Computed properties of Y4S5O (Cm)

This crystal was built from La2O3 (P-3m1) by replacing 83.3% of the O by S in an ordered pattern, then replacing La by Y.

PBE: plane-wave DFT (VASP), gave the structure
HSE06@PBE: hybrid DFT (GPAW), at the PBE geometry
MACE-MPA-0+D3(BJ): machine-learned potential, relaxed for itself

Computing times, on virtual CPUs of a shared server
Method | k-points | One run
PBE (VASP) | 6×4×6 | not given
r2SCAN (VASP) | 6×4×6 | not given
HSE06@PBE (GPAW) | 4×2×4 | 21 min on 4 CPUs
MACE-MPA-0+D3(BJ) | n/a | under 1 s on 1 CPU
One run is the wall time to compute the 10-atom cell from scratch, at fixed geometry with those k-points, plus any analysis of its bands, orbitals and charges, which differs between methods.

The formation energy's elemental references include the S8 molecule.

data_Y4S5O
_symmetry_space_group_name_H-M 'Cm'
_symmetry_Int_Tables_number 8
_cell_length_a 16.625
_cell_length_b 3.983
_cell_length_c 7.309
_cell_angle_alpha 90
_cell_angle_beta 113.89
_cell_angle_gamma 90
loop_
_atom_site_label
_atom_site_fract_x
_atom_site_fract_y
_atom_site_fract_z
S1 0.6778 0 0.3366
O1 0.1492 0 0.8155
S2 0.3127 0 0.6877
S3 0.8177 0 0.1299
S4 0.0037 0 0.9765
S5 0.4972 0 0.5019
Y1 0.8685 0 0.5322
Y2 0.4149 0 0.0756
Y3 0.1277 0 0.5087
Y4 0.6305 0 0.9353

Property | Method and value
Band gap (eV) | PBE gives 1.91, HSE06@PBE gives 2.96
Formation energy (eV/atom) | PBE gives −2.286, MACE-MPA-0+D3(BJ) gives −2.425
Volume per atom (Å³) | PBE gives 22.12, MACE-MPA-0+D3(BJ) gives 21.53
Bulk modulus (GPa) | MACE-MPA-0+D3(BJ) gives 75
Harmonic-mean electron mass (m_e) | PBE gives 0.577
Harmonic-mean hole mass (m_e) | PBE gives 0.54

In PBE the gap is indirect; the valence edge is mainly S p; the conduction edge is mainly Y d.

At 0 K, MACE-MPA-0+D3(BJ) finds no imaginary vibration in a supercell of 20 atoms.